Relaxed structures: Ga2AlP3

Biaxial strain was applied to Ga2AlP3 in the (100) plane. Positive strain is tensile. Indices refer to the conventional cell of the ordered crystal (Cmc21). On the hexagonal axes of the simpler crystal in which Al and Ga aren't told apart, (100) is of the type {11-20}. The atoms and the rest of the lattice relaxed, so that the only stress is the imposed one.

Ga2AlP3 (Cmc21), relaxed in PBEsol (VASP):
{"group": "Cmc2_1", "cell": {"a": 3.843, "b": 19.951, "c": 6.326}, "sites": [["Al", "4a", 0, 0.4443, 0.5011], ["Ga", "4a", 0, 0.1115, 0.4999], ["Ga", "4a", 0, 0.2224, 0.9991], ["P", "4a", 0, 0.1115, 0.1265], ["P", "4a", 0, 0.2224, 0.6253], ["P", "4a", 0, 0.444, 0.1261]]}

Ga2AlP3 (Cmc21), +0.8% biaxial strain in the (100) plane, relaxed in PBEsol (VASP):
{"group": "Cmc2_1", "cell": {"a": 3.825, "b": 20.11, "c": 6.376}, "sites": [["Al", "4a", 0, 0.4443, 0.9995], ["Ga", "4a", 0, 0.1115, 0.0004], ["Ga", "4a", 0, 0.2225, 0.5011], ["P", "4a", 0, 0.112, 0.3731], ["P", "4a", 0, 0.2219, 0.8742], ["P", "4a", 0, 0.4445, 0.3736]]}

Ga2AlP3 (Cmc21), +1.6% biaxial strain in the (100) plane, relaxed in PBEsol (VASP):
{"group": "Cmc2_1", "cell": {"a": 3.809, "b": 20.27, "c": 6.427}, "sites": [["Al", "4a", 0, 0.4442, 0.4999], ["Ga", "4a", 0, 0.1115, 0.4992], ["Ga", "4a", 0, 0.2225, 0.9987], ["P", "4a", 0, 0.1124, 0.1273], ["P", "4a", 0, 0.2215, 0.6263], ["P", "4a", 0, 0.445, 0.1266]]}

Ga2AlP3 (Cmc21), +2.4% biaxial strain in the (100) plane, relaxed in PBEsol (VASP):
{"group": "Cmc2_1", "cell": {"a": 3.795, "b": 20.429, "c": 6.478}, "sites": [["Al", "4a", 0, 0.4442, 0.4995], ["Ga", "4a", 0, 0.1115, 0.499], ["Ga", "4a", 0, 0.2225, 0.9986], ["P", "4a", 0, 0.1128, 0.1276], ["P", "4a", 0, 0.2211, 0.6266], ["P", "4a", 0, 0.4454, 0.1268]]}

Ga2AlP3 (Cmc21), +2.4% biaxial strain in the (100) plane, other dimensions held, relaxed in PBEsol (VASP):
{"group": "Cmc2_1", "cell": {"a": 3.843, "b": 20.429, "c": 6.478}, "sites": [["Al", "4a", 0, 0.4442, 0.5], ["Ga", "4a", 0, 0.1114, 0.4994], ["Ga", "4a", 0, 0.2225, 0.999], ["P", "4a", 0, 0.1123, 0.127], ["P", "4a", 0, 0.2215, 0.6262], ["P", "4a", 0, 0.4449, 0.1264]]}
